Relaxed structures: SrGa2

A uniaxial stress strained SrGa2 along [1-100]. Positive strain is tensile. The atoms and the rest of the lattice relaxed, so that the only stress is the imposed one.

SrGa2 (P6/mmm), relaxed in rev-vdW-DF2 (VASP):
{"group": "P6/mmm", "cell": {"a": 4.325, "c": 4.726}, "sites": [["Ga", "2d", "1/3", "2/3", 0.5], ["Sr", "1a", 0, 0, 0]]}

SrGa2 (P6/mmm), relaxed in SCAN (GPAW):
{"group": "P6/mmm", "cell": {"a": 4.31, "c": 4.771}, "sites": [["Ga", "2d", "1/3", "2/3", 0.5], ["Sr", "1a", 0, 0, 0]]}

SrGa2 (P6/mmm), relaxed in optB88-vdW (CP2K):
{"group": "P6/mmm", "cell": {"a": 4.38, "c": 4.756}, "sites": [["Ga", "2d", "1/3", "2/3", 0.5], ["Sr", "1a", 0, 0, 0]]}

SrGa2 (P6/mmm), -1.5% uniaxial strain along [1-100], relaxed in r2SCAN (VASP):
{"group": "Cmmm", "cell": {"a": 4.321, "b": 7.349, "c": 4.797}, "sites": [["Ga", "4j", 0, 0.3327, 0.5], ["Sr", "2a", 0, 0, 0]]}

SrGa2 (P6/mmm), -1.5% uniaxial strain along [1-100], relaxed in PBEsol (GPAW):
{"group": "Cmmm", "cell": {"a": 4.329, "b": 7.362, "c": 4.722}, "sites": [["Ga", "4j", 0, 0.3325, 0.5], ["Sr", "2a", 0, 0, 0]]}

SrGa2 (P6/mmm), -1.5% uniaxial strain along [1-100], relaxed in SCAN (GPAW):
{"group": "Cmmm", "cell": {"a": 4.322, "b": 7.353, "c": 4.782}, "sites": [["Ga", "4j", 0, 0.3326, 0.5], ["Sr", "2a", 0, 0, 0]]}

SrGa2 (P6/mmm), -1.5% uniaxial strain along [1-100], relaxed in optB88-vdW (CP2K):
{"group": "Cmmm", "cell": {"a": 4.391, "b": 7.473, "c": 4.767}, "sites": [["Ga", "4j", 0, 0.333, 0.5], ["Sr", "2a", 0, 0, 0]]}

SrGa2 (P6/mmm), -3% uniaxial strain along [1-100], relaxed in r2SCAN (VASP):
{"group": "Cmmm", "cell": {"a": 4.335, "b": 7.237, "c": 4.804}, "sites": [["Ga", "4j", 0, 0.3318, 0.5], ["Sr", "2a", 0, 0, 0]]}

SrGa2 (P6/mmm), -3% uniaxial strain along [1-100], relaxed in PBEsol (GPAW):
{"group": "Cmmm", "cell": {"a": 4.345, "b": 7.25, "c": 4.733}, "sites": [["Ga", "4j", 0, 0.3316, 0.5], ["Sr", "2a", 0, 0, 0]]}

SrGa2 (P6/mmm), -3% uniaxial strain along [1-100], relaxed in SCAN (GPAW):
{"group": "Cmmm", "cell": {"a": 4.337, "b": 7.241, "c": 4.793}, "sites": [["Ga", "4j", 0, 0.3318, 0.5], ["Sr", "2a", 0, 0, 0]]}

SrGa2 (P6/mmm), -3% uniaxial strain along [1-100], relaxed in optB88-vdW (CP2K):
{"group": "Cmmm", "cell": {"a": 4.406, "b": 7.359, "c": 4.775}, "sites": [["Ga", "4j", 0, 0.3323, 0.5], ["Sr", "2a", 0, 0, 0]]}

SrGa2 (P6/mmm), -4.5% uniaxial strain along [1-100], relaxed in r2SCAN (VASP):
{"group": "Cmmm", "cell": {"a": 4.353, "b": 7.125, "c": 4.813}, "sites": [["Ga", "4j", 0, 0.3307, 0.5], ["Sr", "2a", 0, 0, 0]]}

SrGa2 (P6/mmm), -4.5% uniaxial strain along [1-100], relaxed in PBEsol (GPAW):
{"group": "Cmmm", "cell": {"a": 4.363, "b": 7.138, "c": 4.749}, "sites": [["Ga", "4j", 0, 0.3304, 0.5], ["Sr", "2a", 0, 0, 0]]}

SrGa2 (P6/mmm), -4.5% uniaxial strain along [1-100], relaxed in rev-vdW-DF2 (VASP):
{"group": "Cmmm", "cell": {"a": 4.369, "b": 7.154, "c": 4.763}, "sites": [["Ga", "4j", 0, 0.3306, 0.5], ["Sr", "2a", 0, 0, 0]]}

SrGa2 (P6/mmm), -4.5% uniaxial strain along [1-100], relaxed in SCAN (GPAW):
{"group": "Cmmm", "cell": {"a": 4.354, "b": 7.129, "c": 4.807}, "sites": [["Ga", "4j", 0, 0.3307, 0.5], ["Sr", "2a", 0, 0, 0]]}

SrGa2 (P6/mmm), -4.5% uniaxial strain along [1-100], relaxed in optB88-vdW (CP2K):
{"group": "Cmmm", "cell": {"a": 4.423, "b": 7.245, "c": 4.788}, "sites": [["Ga", "4j", 0, 0.3311, 0.5], ["Sr", "2a", 0, 0, 0]]}

SrGa2 (P6/mmm), -4.5% uniaxial strain along [1-100], other dimensions held, relaxed in r2SCAN (VASP):
{"group": "Cmmm", "cell": {"a": 4.308, "b": 7.125, "c": 4.789}, "sites": [["Ga", "4j", 0, 0.3312, 0.5], ["Sr", "2a", 0, 0, 0]]}

SrGa2 (P6/mmm), -4.5% uniaxial strain along [1-100], other dimensions held, relaxed in PBEsol (GPAW):
{"group": "Cmmm", "cell": {"a": 4.315, "b": 7.138, "c": 4.71}, "sites": [["Ga", "4j", 0, 0.331, 0.5], ["Sr", "2a", 0, 0, 0]]}

SrGa2 (P6/mmm), -4.5% uniaxial strain along [1-100], other dimensions held, relaxed in SCAN (GPAW):
{"group": "Cmmm", "cell": {"a": 4.31, "b": 7.129, "c": 4.772}, "sites": [["Ga", "4j", 0, 0.3312, 0.5], ["Sr", "2a", 0, 0, 0]]}

SrGa2 (P6/mmm), -4.5% uniaxial strain along [1-100], other dimensions held, relaxed in optB88-vdW (CP2K):
{"group": "Cmmm", "cell": {"a": 4.38, "b": 7.245, "c": 4.756}, "sites": [["Ga", "4j", 0, 0.3316, 0.5], ["Sr", "2a", 0, 0, 0]]}
